Relaxed structures: Ba2OI2

Biaxial strain was applied to Ba2OI2 in the (001) plane. Positive strain is tensile. Indices refer to the conventional cell of the ordered crystal (Ibam). The atoms and the rest of the lattice relaxed, so that the only stress is the imposed one.

Ba2OI2 (Ibam), relaxed in PBE (Quantum ESPRESSO):
{"group": "Ibam", "cell": {"a": 7.76, "b": 14.039, "c": 6.87}, "sites": [["Ba", "8j", 0.1742, 0.4076, 0.5], ["I", "8j", 0.1544, 0.1491, 0.5], ["O", "4b", 0, 0.5, 0.25]]}

Ba2OI2 (Ibam), -0.75% biaxial strain in the (001) plane, relaxed in PBE (Quantum ESPRESSO):
{"group": "Ibam", "cell": {"a": 7.702, "b": 13.934, "c": 6.898}, "sites": [["Ba", "8j", 0.1746, 0.4072, 0.5], ["I", "8j", 0.1535, 0.1491, 0.5], ["O", "4b", 0, 0.5, 0.25]]}

Ba2OI2 (Ibam), -1.5% biaxial strain in the (001) plane, relaxed in PBE (Quantum ESPRESSO):
{"group": "Ibam", "cell": {"a": 7.644, "b": 13.828, "c": 6.925}, "sites": [["Ba", "8j", 0.1751, 0.4067, 0.5], ["I", "8j", 0.1528, 0.149, 0.5], ["O", "4b", 0, 0.5, 0.25]]}

Ba2OI2 (Ibam), -2.25% biaxial strain in the (001) plane, relaxed in PBE (Quantum ESPRESSO):
{"group": "Ibam", "cell": {"a": 7.586, "b": 13.723, "c": 6.954}, "sites": [["Ba", "8j", 0.1753, 0.4063, 0.5], ["I", "8j", 0.1523, 0.1488, 0.5], ["O", "4b", 0, 0.5, 0.25]]}

Ba2OI2 (Ibam), -2.25% biaxial strain in the (001) plane, other dimensions held, relaxed in PBE (Quantum ESPRESSO):
{"group": "Ibam", "cell": {"a": 7.586, "b": 13.723, "c": 6.87}, "sites": [["Ba", "8j", 0.176, 0.4059, 0.5], ["I", "8j", 0.1526, 0.1488, 0.5], ["O", "4b", 0, 0.5, 0.25]]}
